Relaxed structures: C6H11Cl3O2

Hydrostatic pressure was applied to C6H11Cl3O2. The atoms and the lattice relaxed at each pressure.

C6H11Cl3O2 (P21/c), relaxed in HSE06+D3 (VASP):
{"group": "P2_1/c", "cell": {"a": 12.584, "b": 4.985, "c": 16.32, "beta": 118.04}, "sites": [["C", "4e", 0.0474, 0.1572, 0.1778], ["C", "4e", 0.1735, 0.0812, 0.1952], ["C", "4e", 0.1782, 0.5116, 0.6084], ["C", "4e", 0.3052, 0.5777, 0.6236], ["C", "4e", 0.3111, 0.644, 0.5349], ["C", "4e", 0.434, 0.732, 0.5506], ["Cl", "4e", 0.2262, 0.6742, 0.7822], ["Cl", "4e", 0.2605, 0.1359, 0.9562], ["Cl", "4e", 0.4059, 0.1885, 0.1846], ["H", "4e", 0.0108, 0.0185, 0.8435], ["H", "4e", 0.043, 0.5043, 0.1141], ["H", "4e", 0.053, 0.2328, 0.2426], ["H", "4e", 0.0722, 0.7415, 0.0051], ["H", "4e", 0.1431, 0.1547, 0.0588], ["H", "4e", 0.2342, 0.2494, 0.7252], ["H", "4e", 0.2456, 0.6977, 0.9993], ["H", "4e", 0.338, 0.7467, 0.1687], ["H", "4e", 0.4309, 0.7139, 0.9849], ["H", "4e", 0.4619, 0.5914, 0.0953], ["H", "4e", 0.4991, 0.075, 0.9165], ["O", "4e", 0.0081, 0.6522, 0.8942], ["O", "4e", 0.1045, 0.7399, 0.5729]]}

C6H11Cl3O2 (P21/c), relaxed in rVV10 (our DFT code):
{"group": "P2_1/c", "cell": {"a": 12.478, "b": 4.928, "c": 16.133, "beta": 118.31}, "sites": [["C", "4e", 0.047, 0.1528, 0.1834], ["C", "4e", 0.1747, 0.0835, 0.1987], ["C", "4e", 0.1782, 0.5059, 0.6093], ["C", "4e", 0.3064, 0.576, 0.6239], ["C", "4e", 0.3123, 0.6434, 0.5338], ["C", "4e", 0.437, 0.7308, 0.5492], ["Cl", "4e", 0.2323, 0.6862, 0.7876], ["Cl", "4e", 0.2588, 0.1494, 0.9522], ["Cl", "4e", 0.4108, 0.2009, 0.1871], ["H", "4e", 0.0116, 0.027, 0.8396], ["H", "4e", 0.0407, 0.5088, 0.1181], ["H", "4e", 0.0541, 0.2247, 0.2503], ["H", "4e", 0.0717, 0.7412, 0.0026], ["H", "4e", 0.1423, 0.1651, 0.0593], ["H", "4e", 0.2364, 0.2447, 0.7307], ["H", "4e", 0.2449, 0.6977, 0.9962], ["H", "4e", 0.3409, 0.747, 0.1707], ["H", "4e", 0.4334, 0.7166, 0.982], ["H", "4e", 0.4654, 0.5878, 0.0941], ["H", "4e", 0.4948, 0.0715, 0.9164], ["O", "4e", 0.0132, 0.6478, 0.8895], ["O", "4e", 0.1013, 0.7387, 0.5719]]}

C6H11Cl3O2 (P21/c), relaxed in r2SCAN+D3(BJ) (our DFT code):
{"group": "P2_1/c", "cell": {"a": 12.461, "b": 4.947, "c": 16.148, "beta": 118.25}, "sites": [["C", "4e", 0.0469, 0.1525, 0.1813], ["C", "4e", 0.1743, 0.0822, 0.1975], ["C", "4e", 0.1779, 0.5068, 0.6089], ["C", "4e", 0.3056, 0.5766, 0.6239], ["C", "4e", 0.3113, 0.6431, 0.5342], ["C", "4e", 0.4354, 0.7307, 0.5497], ["Cl", "4e", 0.2294, 0.6837, 0.7849], ["Cl", "4e", 0.2597, 0.1454, 0.9542], ["Cl", "4e", 0.4091, 0.1947, 0.1864], ["H", "4e", 0.0111, 0.0257, 0.8417], ["H", "4e", 0.0421, 0.5039, 0.1183], ["H", "4e", 0.053, 0.2233, 0.2474], ["H", "4e", 0.0719, 0.7452, 0.0037], ["H", "4e", 0.1429, 0.1634, 0.0597], ["H", "4e", 0.2358, 0.2481, 0.7293], ["H", "4e", 0.2441, 0.6998, 0.9972], ["H", "4e", 0.3392, 0.7471, 0.1697], ["H", "4e", 0.4318, 0.716, 0.9831], ["H", "4e", 0.4635, 0.5909, 0.0947], ["H", "4e", 0.4971, 0.0724, 0.9166], ["O", "4e", 0.0109, 0.6515, 0.8907], ["O", "4e", 0.1018, 0.7353, 0.5721]]}

C6H11Cl3O2 (P21/c), relaxed in optPBE-vdW (VASP):
{"group": "P2_1/c", "cell": {"a": 12.607, "b": 5.001, "c": 16.337, "beta": 118.14}, "sites": [["C", "4e", 0.0478, 0.1518, 0.1816], ["C", "4e", 0.1747, 0.0833, 0.1972], ["C", "4e", 0.1788, 0.5068, 0.6092], ["C", "4e", 0.3061, 0.5762, 0.6241], ["C", "4e", 0.3126, 0.6434, 0.5351], ["C", "4e", 0.4366, 0.7292, 0.5508], ["Cl", "4e", 0.2316, 0.6792, 0.7856], ["Cl", "4e", 0.2603, 0.143, 0.9545], ["Cl", "4e", 0.4088, 0.1961, 0.186], ["H", "4e", 0.0101, 0.0254, 0.841], ["H", "4e", 0.0415, 0.5037, 0.1177], ["H", "4e", 0.0541, 0.2241, 0.2473], ["H", "4e", 0.0726, 0.744, 0.0043], ["H", "4e", 0.1433, 0.1607, 0.0594], ["H", "4e", 0.2351, 0.2462, 0.7282], ["H", "4e", 0.2464, 0.6989, 0.9983], ["H", "4e", 0.3397, 0.7494, 0.1703], ["H", "4e", 0.4333, 0.7176, 0.9845], ["H", "4e", 0.4652, 0.5932, 0.0957], ["H", "4e", 0.4965, 0.0707, 0.9159], ["O", "4e", 0.0111, 0.6522, 0.8908], ["O", "4e", 0.1031, 0.7375, 0.5727]]}

C6H11Cl3O2 (P21/c), relaxed in r2SCAN+D4 (our DFT code):
{"group": "P2_1/c", "cell": {"a": 12.502, "b": 4.959, "c": 16.221, "beta": 118.19}, "sites": [["C", "4e", 0.047, 0.1529, 0.1805], ["C", "4e", 0.174, 0.082, 0.197], ["C", "4e", 0.178, 0.5076, 0.609], ["C", "4e", 0.3053, 0.5778, 0.624], ["C", "4e", 0.3111, 0.6446, 0.5347], ["C", "4e", 0.4347, 0.7314, 0.55], ["Cl", "4e", 0.2285, 0.6826, 0.7842], ["Cl", "4e", 0.2592, 0.1424, 0.9548], ["Cl", "4e", 0.4086, 0.1925, 0.1862], ["H", "4e", 0.0108, 0.0249, 0.8419], ["H", "4e", 0.042, 0.5029, 0.1176], ["H", "4e", 0.0529, 0.2251, 0.2462], ["H", "4e", 0.0719, 0.746, 0.0042], ["H", "4e", 0.1434, 0.162, 0.0599], ["H", "4e", 0.2353, 0.2487, 0.7284], ["H", "4e", 0.2443, 0.6981, 0.9982], ["H", "4e", 0.3386, 0.7463, 0.1696], ["H", "4e", 0.4308, 0.714, 0.9837], ["H", "4e", 0.4634, 0.5918, 0.0953], ["H", "4e", 0.4984, 0.0724, 0.9173], ["O", "4e", 0.0104, 0.6528, 0.8916], ["O", "4e", 0.1021, 0.7355, 0.5722]]}

C6H11Cl3O2 (P21/c), relaxed in LDA (CP2K):
{"group": "P2_1/c", "cell": {"a": 12.245, "b": 4.761, "c": 15.575, "beta": 118.33}, "sites": [["C", "4e", 0.0437, 0.1644, 0.1812], ["C", "4e", 0.1724, 0.0878, 0.1988], ["C", "4e", 0.1763, 0.5069, 0.6081], ["C", "4e", 0.3054, 0.5812, 0.6244], ["C", "4e", 0.3116, 0.6487, 0.5324], ["C", "4e", 0.4371, 0.7379, 0.5485], ["Cl", "4e", 0.2256, 0.6879, 0.7886], ["Cl", "4e", 0.259, 0.1509, 0.9504], ["Cl", "4e", 0.4109, 0.1976, 0.1898], ["H", "4e", 0.0169, 0.0214, 0.8432], ["H", "4e", 0.0437, 0.5312, 0.1115], ["H", "4e", 0.0492, 0.237, 0.2503], ["H", "4e", 0.067, 0.7274, 0.995], ["H", "4e", 0.1417, 0.1715, 0.0563], ["H", "4e", 0.2366, 0.2353, 0.732], ["H", "4e", 0.2426, 0.6858, 0.9933], ["H", "4e", 0.3386, 0.7324, 0.1721], ["H", "4e", 0.4345, 0.7088, 0.979], ["H", "4e", 0.4661, 0.5731, 0.0948], ["H", "4e", 0.4931, 0.0733, 0.9153], ["O", "4e", 0.0134, 0.6301, 0.8927], ["O", "4e", 0.0985, 0.7418, 0.5692]]}

C6H11Cl3O2 (P21/c), at 1 GPa, relaxed in HSE06+D3 (VASP):
{"group": "P2_1/c", "cell": {"a": 12.297, "b": 4.868, "c": 15.958, "beta": 118.51}, "sites": [["C", "4e", 0.0453, 0.1553, 0.1813], ["C", "4e", 0.1746, 0.0846, 0.1983], ["C", "4e", 0.1782, 0.5062, 0.6087], ["C", "4e", 0.3083, 0.5712, 0.6248], ["C", "4e", 0.3149, 0.6393, 0.5346], ["C", "4e", 0.4417, 0.7277, 0.5525], ["Cl", "4e", 0.232, 0.6786, 0.7867], ["Cl", "4e", 0.2628, 0.1477, 0.954], ["Cl", "4e", 0.4094, 0.205, 0.1865], ["H", "4e", 0.0136, 0.0258, 0.8423], ["H", "4e", 0.0405, 0.5117, 0.1165], ["H", "4e", 0.0516, 0.2245, 0.2485], ["H", "4e", 0.0733, 0.7358, 0.0029], ["H", "4e", 0.1413, 0.1648, 0.0581], ["H", "4e", 0.2358, 0.2401, 0.7293], ["H", "4e", 0.2481, 0.6981, 0.9975], ["H", "4e", 0.343, 0.7495, 0.6717], ["H", "4e", 0.4402, 0.7217, 0.9856], ["H", "4e", 0.4694, 0.5891, 0.097], ["H", "4e", 0.4896, 0.0682, 0.9115], ["O", "4e", 0.0134, 0.6447, 0.8907], ["O", "4e", 0.103, 0.7404, 0.572]]}

C6H11Cl3O2 (P21/c), at 1 GPa, relaxed in rVV10 (our DFT code):
{"group": "P2_1/c", "cell": {"a": 12.252, "b": 4.843, "c": 15.88, "beta": 118.74}, "sites": [["C", "4e", 0.045, 0.1536, 0.1853], ["C", "4e", 0.1751, 0.0885, 0.2004], ["C", "4e", 0.1777, 0.5001, 0.6091], ["C", "4e", 0.3085, 0.5695, 0.6247], ["C", "4e", 0.3154, 0.6395, 0.5338], ["C", "4e", 0.4435, 0.727, 0.5516], ["Cl", "4e", 0.2365, 0.6869, 0.7905], ["Cl", "4e", 0.2608, 0.1577, 0.9506], ["Cl", "4e", 0.4126, 0.2161, 0.188], ["H", "4e", 0.0145, 0.0298, 0.8396], ["H", "4e", 0.0384, 0.5167, 0.1193], ["H", "4e", 0.0526, 0.2204, 0.2539], ["H", "4e", 0.0726, 0.7365, 0.0009], ["H", "4e", 0.1403, 0.1739, 0.0581], ["H", "4e", 0.2373, 0.2354, 0.7331], ["H", "4e", 0.2471, 0.6979, 0.9951], ["H", "4e", 0.3446, 0.7475, 0.6732], ["H", "4e", 0.4415, 0.7215, 0.9838], ["H", "4e", 0.472, 0.5876, 0.0969], ["H", "4e", 0.4871, 0.0652, 0.9119], ["O", "4e", 0.0177, 0.6397, 0.8875], ["O", "4e", 0.0997, 0.7378, 0.571]]}

C6H11Cl3O2 (P21/c), at 1 GPa, relaxed in r2SCAN+D3(BJ) (our DFT code):
{"group": "P2_1/c", "cell": {"a": 12.207, "b": 4.85, "c": 15.826, "beta": 118.64}, "sites": [["C", "4e", 0.0445, 0.1523, 0.1837], ["C", "4e", 0.1746, 0.0863, 0.1997], ["C", "4e", 0.1773, 0.5014, 0.6087], ["C", "4e", 0.3079, 0.5705, 0.6246], ["C", "4e", 0.3146, 0.6389, 0.5338], ["C", "4e", 0.4422, 0.7275, 0.5516], ["Cl", "4e", 0.2335, 0.6865, 0.7884], ["Cl", "4e", 0.2622, 0.1557, 0.9522], ["Cl", "4e", 0.4114, 0.2098, 0.1877], ["H", "4e", 0.0145, 0.0298, 0.8415], ["H", "4e", 0.0398, 0.5119, 0.12], ["H", "4e", 0.0512, 0.2171, 0.252], ["H", "4e", 0.0725, 0.7397, 0.0015], ["H", "4e", 0.1408, 0.1724, 0.0585], ["H", "4e", 0.2367, 0.2393, 0.7324], ["H", "4e", 0.2461, 0.7006, 0.9952], ["H", "4e", 0.3431, 0.7487, 0.6722], ["H", "4e", 0.4403, 0.7217, 0.984], ["H", "4e", 0.4698, 0.5887, 0.0965], ["H", "4e", 0.4887, 0.0673, 0.912], ["O", "4e", 0.0158, 0.6431, 0.8882], ["O", "4e", 0.1, 0.7352, 0.571]]}

C6H11Cl3O2 (P21/c), at 1 GPa, relaxed in optPBE-vdW (VASP):
{"group": "P2_1/c", "cell": {"a": 12.364, "b": 4.903, "c": 16.036, "beta": 118.59}, "sites": [["C", "4e", 0.0458, 0.1529, 0.184], ["C", "4e", 0.1752, 0.0882, 0.1993], ["C", "4e", 0.1782, 0.501, 0.6091], ["C", "4e", 0.3081, 0.5707, 0.6248], ["C", "4e", 0.3152, 0.6402, 0.5347], ["C", "4e", 0.4425, 0.7268, 0.5523], ["Cl", "4e", 0.2357, 0.6811, 0.7889], ["Cl", "4e", 0.2618, 0.1521, 0.9525], ["Cl", "4e", 0.4112, 0.2101, 0.1872], ["H", "4e", 0.013, 0.0282, 0.8407], ["H", "4e", 0.0393, 0.5126, 0.119], ["H", "4e", 0.0527, 0.2203, 0.2517], ["H", "4e", 0.0729, 0.7393, 0.0023], ["H", "4e", 0.1414, 0.1702, 0.0584], ["H", "4e", 0.2364, 0.2369, 0.7312], ["H", "4e", 0.2477, 0.6987, 0.9966], ["H", "4e", 0.3432, 0.7469, 0.6727], ["H", "4e", 0.4404, 0.7225, 0.9851], ["H", "4e", 0.4707, 0.5901, 0.0971], ["H", "4e", 0.4891, 0.0664, 0.9117], ["O", "4e", 0.0157, 0.6433, 0.8885], ["O", "4e", 0.1009, 0.7363, 0.5717]]}

C6H11Cl3O2 (P21/c), at 1 GPa, relaxed in r2SCAN+D4 (our DFT code):
{"group": "P2_1/c", "cell": {"a": 12.232, "b": 4.86, "c": 15.863, "beta": 118.59}, "sites": [["C", "4e", 0.0448, 0.1529, 0.1835], ["C", "4e", 0.1746, 0.0862, 0.1995], ["C", "4e", 0.1774, 0.5018, 0.6088], ["C", "4e", 0.3077, 0.5714, 0.6246], ["C", "4e", 0.3142, 0.6398, 0.5339], ["C", "4e", 0.4415, 0.7281, 0.5514], ["Cl", "4e", 0.2329, 0.6859, 0.788], ["Cl", "4e", 0.2619, 0.154, 0.9525], ["Cl", "4e", 0.4113, 0.2078, 0.1876], ["H", "4e", 0.0141, 0.0289, 0.8413], ["H", "4e", 0.0399, 0.5114, 0.1197], ["H", "4e", 0.0514, 0.2189, 0.2515], ["H", "4e", 0.0724, 0.7407, 0.0018], ["H", "4e", 0.1412, 0.1717, 0.0587], ["H", "4e", 0.2367, 0.24, 0.7321], ["H", "4e", 0.246, 0.7, 0.9956], ["H", "4e", 0.3426, 0.7494, 0.672], ["H", "4e", 0.4393, 0.7203, 0.984], ["H", "4e", 0.4693, 0.589, 0.0965], ["H", "4e", 0.4897, 0.0678, 0.9127], ["O", "4e", 0.0153, 0.6439, 0.8886], ["O", "4e", 0.1, 0.7347, 0.5711]]}

C6H11Cl3O2 (P21/c), at 1 GPa, relaxed in LDA (CP2K):
{"group": "P2_1/c", "cell": {"a": 12.034, "b": 4.703, "c": 15.354, "beta": 118.62}, "sites": [["C", "4e", 0.0417, 0.1649, 0.1826], ["C", "4e", 0.1727, 0.0924, 0.2], ["C", "4e", 0.176, 0.5018, 0.6078], ["C", "4e", 0.3076, 0.5752, 0.6249], ["C", "4e", 0.3149, 0.6447, 0.5322], ["C", "4e", 0.4433, 0.7346, 0.5504], ["Cl", "4e", 0.2295, 0.6875, 0.791], ["Cl", "4e", 0.2618, 0.1585, 0.949], ["Cl", "4e", 0.413, 0.2106, 0.1903], ["H", "4e", 0.0199, 0.0235, 0.8439], ["H", "4e", 0.042, 0.5377, 0.1126], ["H", "4e", 0.0472, 0.2315, 0.2533], ["H", "4e", 0.0684, 0.7224, 0.9936], ["H", "4e", 0.14, 0.1782, 0.0549], ["H", "4e", 0.2373, 0.2269, 0.7338], ["H", "4e", 0.2449, 0.6875, 0.992], ["H", "4e", 0.3421, 0.7379, 0.1742], ["H", "4e", 0.4426, 0.7152, 0.9804], ["H", "4e", 0.4716, 0.5718, 0.0963], ["H", "4e", 0.4853, 0.0698, 0.9107], ["O", "4e", 0.0173, 0.6228, 0.8908], ["O", "4e", 0.0976, 0.7409, 0.5685]]}

C6H11Cl3O2 (P21/c), at 2 GPa, relaxed in HSE06+D3 (VASP):
{"group": "P2_1/c", "cell": {"a": 12.137, "b": 4.789, "c": 15.735, "beta": 118.86}, "sites": [["C", "4e", 0.0438, 0.1542, 0.1831], ["C", "4e", 0.1749, 0.0872, 0.1999], ["C", "4e", 0.1776, 0.5028, 0.6087], ["C", "4e", 0.3094, 0.5677, 0.6254], ["C", "4e", 0.3164, 0.6371, 0.5341], ["C", "4e", 0.4454, 0.7256, 0.5534], ["Cl", "4e", 0.2353, 0.6814, 0.7893], ["Cl", "4e", 0.2632, 0.1548, 0.9525], ["Cl", "4e", 0.4107, 0.2152, 0.1873], ["H", "4e", 0.0156, 0.0304, 0.8423], ["H", "4e", 0.0389, 0.5171, 0.1176], ["H", "4e", 0.0505, 0.2186, 0.2519], ["H", "4e", 0.0738, 0.7312, 0.0013], ["H", "4e", 0.1397, 0.1712, 0.0573], ["H", "4e", 0.2363, 0.2335, 0.7315], ["H", "4e", 0.2488, 0.6973, 0.996], ["H", "4e", 0.3453, 0.7477, 0.6734], ["H", "4e", 0.4448, 0.7258, 0.9858], ["H", "4e", 0.4731, 0.5868, 0.0979], ["H", "4e", 0.4849, 0.0642, 0.9086], ["O", "4e", 0.0169, 0.639, 0.8887], ["O", "4e", 0.1016, 0.7412, 0.5712]]}

C6H11Cl3O2 (P21/c), at 2 GPa, relaxed in rVV10 (our DFT code):
{"group": "P2_1/c", "cell": {"a": 12.102, "b": 4.781, "c": 15.697, "beta": 119.01}, "sites": [["C", "4e", 0.0431, 0.1521, 0.1863], ["C", "4e", 0.175, 0.0903, 0.2013], ["C", "4e", 0.1769, 0.0024, 0.1086], ["C", "4e", 0.3094, 0.5665, 0.625], ["C", "4e", 0.3172, 0.6377, 0.5336], ["C", "4e", 0.4476, 0.7254, 0.553], ["Cl", "4e", 0.239, 0.6891, 0.7922], ["Cl", "4e", 0.2621, 0.1636, 0.9495], ["Cl", "4e", 0.4133, 0.225, 0.1885], ["H", "4e", 0.017, 0.0335, 0.8406], ["H", "4e", 0.0371, 0.5209, 0.1203], ["H", "4e", 0.051, 0.2135, 0.2563], ["H", "4e", 0.0732, 0.7313, 0.9995], ["H", "4e", 0.1384, 0.1784, 0.0569], ["H", "4e", 0.2374, 0.2302, 0.7345], ["H", "4e", 0.2482, 0.6975, 0.9939], ["H", "4e", 0.3465, 0.7456, 0.6746], ["H", "4e", 0.4469, 0.7251, 0.9848], ["H", "4e", 0.4758, 0.5855, 0.0981], ["H", "4e", 0.4821, 0.0624, 0.9085], ["O", "4e", 0.0208, 0.6344, 0.8859], ["O", "4e", 0.0984, 0.7391, 0.57]]}

C6H11Cl3O2 (P21/c), at 2 GPa, relaxed in r2SCAN+D3(BJ) (our DFT code):
{"group": "P2_1/c", "cell": {"a": 12.051, "b": 4.783, "c": 15.61, "beta": 118.93}, "sites": [["C", "4e", 0.0428, 0.1512, 0.1851], ["C", "4e", 0.1746, 0.0883, 0.2009], ["C", "4e", 0.1765, 0.0013, 0.1084], ["C", "4e", 0.3089, 0.5673, 0.6249], ["C", "4e", 0.3162, 0.6368, 0.5333], ["C", "4e", 0.4461, 0.726, 0.5526], ["Cl", "4e", 0.236, 0.6893, 0.7904], ["Cl", "4e", 0.2634, 0.1626, 0.9509], ["Cl", "4e", 0.4123, 0.2192, 0.1884], ["H", "4e", 0.017, 0.0332, 0.8422], ["H", "4e", 0.0388, 0.5169, 0.1212], ["H", "4e", 0.0497, 0.2107, 0.2549], ["H", "4e", 0.0729, 0.7344, 0.9999], ["H", "4e", 0.1389, 0.1775, 0.0573], ["H", "4e", 0.237, 0.234, 0.7343], ["H", "4e", 0.2469, 0.7005, 0.9936], ["H", "4e", 0.3451, 0.7468, 0.6738], ["H", "4e", 0.4454, 0.7255, 0.9845], ["H", "4e", 0.4732, 0.5858, 0.0974], ["H", "4e", 0.4836, 0.065, 0.9087], ["O", "4e", 0.0188, 0.6372, 0.8863], ["O", "4e", 0.0986, 0.7365, 0.57]]}

C6H11Cl3O2 (P21/c), at 2 GPa, relaxed in optPBE-vdW (VASP):
{"group": "P2_1/c", "cell": {"a": 12.197, "b": 4.833, "c": 15.825, "beta": 118.86}, "sites": [["C", "4e", 0.044, 0.152, 0.1852], ["C", "4e", 0.1752, 0.0903, 0.2004], ["C", "4e", 0.1775, 0.0017, 0.1086], ["C", "4e", 0.3092, 0.5677, 0.625], ["C", "4e", 0.317, 0.6386, 0.5342], ["C", "4e", 0.4467, 0.7255, 0.5534], ["Cl", "4e", 0.2383, 0.6838, 0.7908], ["Cl", "4e", 0.263, 0.1582, 0.9511], ["Cl", "4e", 0.4123, 0.2192, 0.1877], ["H", "4e", 0.0155, 0.0317, 0.8414], ["H", "4e", 0.038, 0.5178, 0.12], ["H", "4e", 0.0513, 0.2143, 0.2543], ["H", "4e", 0.0733, 0.734, 0.0006], ["H", "4e", 0.1396, 0.1753, 0.0571], ["H", "4e", 0.2367, 0.2314, 0.7328], ["H", "4e", 0.2488, 0.6979, 0.9951], ["H", "4e", 0.3453, 0.7453, 0.6741], ["H", "4e", 0.4459, 0.7259, 0.9856], ["H", "4e", 0.4746, 0.5874, 0.0981], ["H", "4e", 0.4839, 0.0638, 0.9086], ["O", "4e", 0.0189, 0.6374, 0.8868], ["O", "4e", 0.0996, 0.7377, 0.5707]]}

C6H11Cl3O2 (P21/c), at 2 GPa, relaxed in r2SCAN+D4 (our DFT code):
{"group": "P2_1/c", "cell": {"a": 12.071, "b": 4.791, "c": 15.643, "beta": 118.88}, "sites": [["C", "4e", 0.0431, 0.152, 0.1849], ["C", "4e", 0.1747, 0.0884, 0.2008], ["C", "4e", 0.1768, 0.0011, 0.1085], ["C", "4e", 0.3089, 0.5681, 0.625], ["C", "4e", 0.3161, 0.6379, 0.5335], ["C", "4e", 0.4457, 0.7266, 0.5526], ["Cl", "4e", 0.2357, 0.6886, 0.7902], ["Cl", "4e", 0.2632, 0.1606, 0.9511], ["Cl", "4e", 0.4124, 0.2175, 0.1882], ["H", "4e", 0.0164, 0.0323, 0.8418], ["H", "4e", 0.0387, 0.5166, 0.1208], ["H", "4e", 0.0501, 0.2129, 0.2545], ["H", "4e", 0.0728, 0.7356, 0.0002], ["H", "4e", 0.1395, 0.1771, 0.0575], ["H", "4e", 0.2372, 0.2344, 0.7341], ["H", "4e", 0.247, 0.6995, 0.9941], ["H", "4e", 0.3449, 0.7474, 0.6737], ["H", "4e", 0.4448, 0.7242, 0.9846], ["H", "4e", 0.4732, 0.5862, 0.0975], ["H", "4e", 0.4844, 0.0651, 0.9093], ["O", "4e", 0.0184, 0.6379, 0.8867], ["O", "4e", 0.0988, 0.7359, 0.5702]]}

C6H11Cl3O2 (P21/c), at 2 GPa, relaxed in LDA (CP2K):
{"group": "P2_1/c", "cell": {"a": 11.899, "b": 4.655, "c": 15.195, "beta": 118.88}, "sites": [["C", "4e", 0.0404, 0.1636, 0.1837], ["C", "4e", 0.173, 0.0942, 0.201], ["C", "4e", 0.1756, 0.001, 0.1074], ["C", "4e", 0.3087, 0.5718, 0.6251], ["C", "4e", 0.3166, 0.6425, 0.532], ["C", "4e", 0.447, 0.7329, 0.5515], ["Cl", "4e", 0.2323, 0.6895, 0.7925], ["Cl", "4e", 0.2632, 0.1643, 0.948], ["Cl", "4e", 0.414, 0.2191, 0.1907], ["H", "4e", 0.0218, 0.0266, 0.8446], ["H", "4e", 0.0412, 0.5413, 0.1136], ["H", "4e", 0.0461, 0.225, 0.2557], ["H", "4e", 0.0692, 0.7183, 0.9924], ["H", "4e", 0.1385, 0.1827, 0.0539], ["H", "4e", 0.2378, 0.2222, 0.7353], ["H", "4e", 0.2458, 0.6881, 0.9908], ["H", "4e", 0.3442, 0.7406, 0.1755], ["H", "4e", 0.4475, 0.7198, 0.9811], ["H", "4e", 0.4747, 0.5698, 0.0969], ["H", "4e", 0.4805, 0.068, 0.9074], ["O", "4e", 0.0196, 0.6182, 0.8892], ["O", "4e", 0.0968, 0.7414, 0.5677]]}

C6H11Cl3O2 (P21/c), at 4 GPa, relaxed in HSE06+D3 (VASP):
{"group": "P2_1/c", "cell": {"a": 11.898, "b": 4.683, "c": 15.425, "beta": 119.32}, "sites": [["C", "4e", 0.0417, 0.1543, 0.185], ["C", "4e", 0.1754, 0.0916, 0.2018], ["C", "4e", 0.1769, 0.0024, 0.1082], ["C", "4e", 0.3113, 0.5632, 0.626], ["C", "4e", 0.319, 0.6358, 0.5337], ["C", "4e", 0.4514, 0.7245, 0.5552], ["Cl", "4e", 0.2394, 0.6846, 0.7923], ["Cl", "4e", 0.2644, 0.1625, 0.9504], ["Cl", "4e", 0.4126, 0.2291, 0.1882], ["H", "4e", 0.0187, 0.0344, 0.843], ["H", "4e", 0.0372, 0.5258, 0.1185], ["H", "4e", 0.0488, 0.2124, 0.2559], ["H", "4e", 0.0744, 0.7244, 0.999], ["H", "4e", 0.1375, 0.1802, 0.0557], ["H", "4e", 0.2375, 0.224, 0.7344], ["H", "4e", 0.2502, 0.6943, 0.9943], ["H", "4e", 0.3486, 0.7451, 0.6761], ["H", "4e", 0.4523, 0.7288, 0.9867], ["H", "4e", 0.4775, 0.0603, 0.9043], ["H", "4e", 0.4793, 0.5823, 0.0999], ["O", "4e", 0.0212, 0.6295, 0.8866], ["O", "4e", 0.0997, 0.7419, 0.5699]]}

C6H11Cl3O2 (P21/c), at 4 GPa, relaxed in rVV10 (our DFT code):
{"group": "P2_1/c", "cell": {"a": 11.898, "b": 4.694, "c": 15.42, "beta": 119.37}, "sites": [["C", "4e", 0.0406, 0.1494, 0.1874], ["C", "4e", 0.1747, 0.0921, 0.2024], ["C", "4e", 0.1757, 0.0049, 0.1078], ["C", "4e", 0.3105, 0.5635, 0.6252], ["C", "4e", 0.3193, 0.6364, 0.533], ["C", "4e", 0.4526, 0.7251, 0.5545], ["Cl", "4e", 0.2422, 0.6933, 0.7944], ["Cl", "4e", 0.2638, 0.1714, 0.948], ["Cl", "4e", 0.4141, 0.2356, 0.1892], ["H", "4e", 0.0207, 0.0387, 0.8427], ["H", "4e", 0.0362, 0.5265, 0.1216], ["H", "4e", 0.0485, 0.2023, 0.2593], ["H", "4e", 0.0741, 0.7228, 0.9974], ["H", "4e", 0.1357, 0.1836, 0.0549], ["H", "4e", 0.2374, 0.2238, 0.7364], ["H", "4e", 0.2492, 0.6961, 0.9917], ["H", "4e", 0.3486, 0.7444, 0.6764], ["H", "4e", 0.4536, 0.7295, 0.9855], ["H", "4e", 0.4756, 0.0612, 0.9039], ["H", "4e", 0.48, 0.5796, 0.0989], ["O", "4e", 0.0245, 0.6267, 0.8836], ["O", "4e", 0.0968, 0.7424, 0.5687]]}

C6H11Cl3O2 (P21/c), at 4 GPa, relaxed in r2SCAN+D3(BJ) (our DFT code):
{"group": "P2_1/c", "cell": {"a": 11.838, "b": 4.688, "c": 15.315, "beta": 119.35}, "sites": [["C", "4e", 0.0401, 0.149, 0.1863], ["C", "4e", 0.1743, 0.0906, 0.2023], ["C", "4e", 0.1754, 0.0042, 0.1076], ["C", "4e", 0.3102, 0.5635, 0.6254], ["C", "4e", 0.3185, 0.6349, 0.5327], ["C", "4e", 0.4515, 0.7248, 0.5543], ["Cl", "4e", 0.2394, 0.6935, 0.793], ["Cl", "4e", 0.265, 0.1712, 0.9492], ["Cl", "4e", 0.4132, 0.2318, 0.1892], ["H", "4e", 0.0208, 0.0383, 0.8442], ["H", "4e", 0.0376, 0.5232, 0.1223], ["H", "4e", 0.0471, 0.2002, 0.2581], ["H", "4e", 0.0738, 0.7253, 0.9978], ["H", "4e", 0.1359, 0.1831, 0.0551], ["H", "4e", 0.2372, 0.2269, 0.7366], ["H", "4e", 0.2481, 0.6992, 0.9915], ["H", "4e", 0.3478, 0.7446, 0.676], ["H", "4e", 0.4526, 0.7304, 0.9854], ["H", "4e", 0.4767, 0.0624, 0.9039], ["H", "4e", 0.4781, 0.5809, 0.0986], ["O", "4e", 0.0229, 0.6289, 0.8841], ["O", "4e", 0.0971, 0.7401, 0.5687]]}

C6H11Cl3O2 (P21/c), at 4 GPa, relaxed in optPBE-vdW (VASP):
{"group": "P2_1/c", "cell": {"a": 11.977, "b": 4.733, "c": 15.515, "beta": 119.3}, "sites": [["C", "4e", 0.0413, 0.1501, 0.1865], ["C", "4e", 0.1749, 0.0928, 0.2018], ["C", "4e", 0.1763, 0.0049, 0.1079], ["C", "4e", 0.3106, 0.5639, 0.6256], ["C", "4e", 0.3193, 0.6368, 0.5336], ["C", "4e", 0.4522, 0.7245, 0.5551], ["Cl", "4e", 0.2415, 0.6882, 0.7934], ["Cl", "4e", 0.2645, 0.1667, 0.9493], ["Cl", "4e", 0.4132, 0.2321, 0.1886], ["H", "4e", 0.0195, 0.0366, 0.8434], ["H", "4e", 0.037, 0.5248, 0.1212], ["H", "4e", 0.0487, 0.2038, 0.2577], ["H", "4e", 0.0743, 0.725, 0.9983], ["H", "4e", 0.1367, 0.1817, 0.055], ["H", "4e", 0.2369, 0.224, 0.7352], ["H", "4e", 0.25, 0.6961, 0.9931], ["H", "4e", 0.3479, 0.7433, 0.6764], ["H", "4e", 0.453, 0.7309, 0.9864], ["H", "4e", 0.4769, 0.0613, 0.9037], ["H", "4e", 0.4796, 0.5819, 0.0993], ["O", "4e", 0.023, 0.6282, 0.8845], ["O", "4e", 0.0979, 0.7409, 0.5692]]}
